Relaxed structures: Co2PtAl

Films of Co2PtAl with (100) faces were cut to different thicknesses. Each has the bulk's composition, and bare surfaces. Indices refer to the conventional cell of the ordered crystal (I4/mmm). On the tetragonal axes of the simpler crystal in which Al and Pt aren't told apart, (100) is of the type {110}. The in-plane lattice was held at the bulk's, and all atoms relaxed.

Co2PtAl (I4/mmm), spin-polarized, relaxed in PBEsol (VASP):
{"group": "I4/mmm", "cell": {"a": 3.635, "c": 7.431}, "sites": [["Al", "2a", 0, 0, 0], ["Co", "4d", 0, 0.5, 0.25], ["Pt", "2b", 0, 0, 0.5]]}

The (100) surface of Co2PtAl (I4/mmm), 3.6 Å film, spin-polarized, relaxed in PBEsol (VASP):
8
Lattice="3.6348 0 0 0 7.4314 0 0 0 14.8173" pbc="T T F"
Al 1.817 3.716 6.448
Pt 1.817 0 6.591
Co 0 1.8 6.67
Co 0 5.631 6.67
Co 1.817 1.916 8.147
Co 1.817 5.516 8.147
Pt 0 3.716 8.227
Al 0 0 8.37

The (100) surface of Co2PtAl (I4/mmm), 5.5 Å film, spin-polarized, relaxed in PBEsol (VASP):
12
Lattice="3.6348 0 0 0 7.4314 0 0 0 16.6346" pbc="T T F"
Al 1.817 3.716 6.483
Pt 1.817 0 6.569
Co 0 1.843 6.624
Co 0 5.588 6.624
Al 0 0 8.317
Co 1.817 1.877 8.317
Pt 0 3.716 8.317
Co 1.817 5.555 8.317
Co 0 1.843 10.011
Co 0 5.588 10.011
Pt 1.817 0 10.066
Al 1.817 3.716 10.151

The (100) surface of Co2PtAl (I4/mmm), 7.3 Å film, spin-polarized, relaxed in PBEsol (VASP):
16
Lattice="3.6348 0 0 0 7.4314 0 0 0 18.4519" pbc="T T F"
Pt 1.817 0 6.545
Al 1.817 3.716 6.485
Co 0 1.827 6.641
Co 0 5.605 6.641
Al 0 0 8.338
Co 1.817 1.864 8.251
Pt 0 3.716 8.323
Co 1.817 5.567 8.251
Pt 1.817 0 10.129
Al 1.817 3.716 10.114
Co 0 1.851 10.201
Co 0 5.58 10.201
Co 1.817 1.889 11.811
Co 1.817 5.542 11.811
Pt 0 3.716 11.907
Al 0 0 11.967

The (100) surface of Co2PtAl (I4/mmm), 9.1 Å film, spin-polarized, relaxed in PBEsol (VASP):
20
Lattice="3.6348 0 0 0 7.4314 0 0 0 20.2692" pbc="T T F"
Al 1.817 3.716 6.483
Pt 1.817 0 6.561
Co 0 1.826 6.642
Co 0 5.605 6.642
Al 0 0 8.335
Co 1.817 1.868 8.268
Pt 0 3.716 8.316
Co 1.817 5.564 8.268
Pt 1.817 0 10.135
Co 0 1.862 10.135
Al 1.817 3.716 10.135
Co 0 5.569 10.135
Al 0 0 11.934
Co 1.817 1.868 12.001
Pt 0 3.716 11.953
Co 1.817 5.564 12.001
Co 0 1.826 13.627
Co 0 5.605 13.627
Pt 1.817 0 13.708
Al 1.817 3.716 13.786
